RbLiWO4 (P63)

This crystal was derived from RbLiCrO4 (P63) by replacing Cr by W.

HSE06: hybrid DFT (our DFT code), gave the structure
G0W0@HSE06: many-body GW (VASP), at the HSE06 geometry
r2SCAN: meta-GGA DFT (our DFT code), relaxed for itself
PET-OMat-S: machine-learned potential, relaxed for itself

Computing times, on virtual CPUs of a shared AMD EPYC server
Method | k-points | One run
HSE06 (our DFT code) | 5×5×3 | 2 min on 2 CPUs
r2SCAN (our DFT code) | 5×5×3 | 43 s on 1 CPU
TPSS (VASP) | 5×5×3 | not given
TM (VASP) | 5×5×3 | not given
B1WC (VASP) | 3×3×2 | not given
G0W0@HSE06 (VASP) | 3×3×1 | not given
evGW@r2SCAN (VASP) | 3×3×1 | not given
G0W0+BSE (VASP) | 4×4×2 | not given
PET-OMat-S | n/a | under 1 s on 1 CPU
One run is the wall time to compute the 14-atom cell from scratch, at fixed geometry with those k-points, plus any analysis of its bands, orbitals and charges, which differs between methods. Semilocal runs correct the energies, forces and stresses of B1WC (VASP) for a coarse k-mesh, and a single run's time leaves them out. The time of a method with +BSE in its name includes its semilocal bands and screening, but not the run whose gap it borrows.

The G0W0@HSE06 gap is rough, as its basis and k-mesh aren't fully converged. Spin-orbit coupling is left out of the properties listed below, though the crystal holds W.

data_RbLiWO4
_symmetry_space_group_name_H-M 'P63'
_symmetry_Int_Tables_number 173
_cell_length_a 5.608
_cell_length_b 5.608
_cell_length_c 9.64
_cell_angle_alpha 90
_cell_angle_beta 90
_cell_angle_gamma 120
loop_
_atom_site_label
_atom_site_fract_x
_atom_site_fract_y
_atom_site_fract_z
Li1 0.3333 0.6667 0.1778
O1 0.6667 0.3333 0.4772
O2 0.6392 0.0216 0.2341
W1 0.6667 0.3333 0.2934
Rb1 0 0 0.0223

Rb has 3 O at 2.92 Å; Li has 4 O at 1.93 to 1.95 Å; W has 4 O at 1.77 Å.

Band gap (eV): HSE06 gives 6.23, G0W0@HSE06 gives 7.28, r2SCAN gives 5.30
Formation energy (eV/atom): HSE06 gives −2.255, r2SCAN gives −2.402
Volume per atom (Å³): HSE06 gives 18.75, r2SCAN gives 18.15, PET-OMat-S gives 19.51
Harmonic-mean electron mass (m_e): r2SCAN gives 0.629
Highest TO phonon at Γ (cm⁻¹): PET-OMat-S gives 902

evGW@r2SCAN tends to overestimate gaps. The self-consistent evGW@r2SCAN in the program VASP gives a band gap of 7.67 eV. G0W0@PBE in the program ABINIT has no result, as it failed a test of convergence. Excitons were added by the Bethe-Salpeter equation (G0W0+BSE, in VASP), on PBEsol bands moved rigidly to the gap of G0W0@HSE06. In tests, such excitons' binding energies lay up to 35% above those of published calculations. The ions are held still. In a polar crystal their screening weakens the real binding, at times severalfold if it is well under 1 eV. The equation's k-mesh and limited bands can put its refractive index 5% off, or 10% near the absorption edge. Too narrow a borrowed gap puts the excitons too low by as much, and an index too high. In G0W0+BSE, the lowest direct exciton's binding energy is 2.54 eV, the lowest bright exciton's energy is 5.10 eV and the mean refractive index at 589 nm is 1.65. The binding energy counts from the smallest direct gap, and that exciton is dark or weak.

At 0 K, HSE06 finds it unstable against strain.